Relaxed structures: Bi2Te2S

In Bi2Te2S, every Bi atom was replaced by P, Sc or La. Each began in the structure of Bi2Te2S, and the atoms and the lattice relaxed within its symmetry.

Bi2Te2S (R-3m), relaxed in HSE06+D3 (VASP):
{"group": "R-3m", "cell": {"a": 4.236, "c": 30.237}, "sites": [["Bi", "6c", 0, 0, 0.3905], ["S", "3a", 0, 0, 0], ["Te", "6c", 0, 0, 0.2178]]}

P2Te2S (R-3m), unstable to distortion according to a learned potential, relaxed in rev-vdW-DF2 (VASP):
{"group": "R-3m", "cell": {"a": 3.781, "c": 28.133}, "sites": [["P", "6c", 0, 0, 0.3856], ["S", "3a", 0, 0, 0], ["Te", "6c", 0, 0, 0.2245]]}

La2Te2S (R-3m), relaxed in HSE06+D3 (VASP):
{"group": "R-3m", "cell": {"a": 4.469, "c": 30.891}, "sites": [["La", "6c", 0, 0, 0.3906], ["S", "3a", 0, 0, 0], ["Te", "6c", 0, 0, 0.2217]]}

La2Te2S (R-3m), relaxed in rev-vdW-DF2 (VASP):
{"group": "R-3m", "cell": {"a": 4.457, "c": 30.296}, "sites": [["La", "6c", 0, 0, 0.3907], ["S", "3a", 0, 0, 0], ["Te", "6c", 0, 0, 0.2193]]}
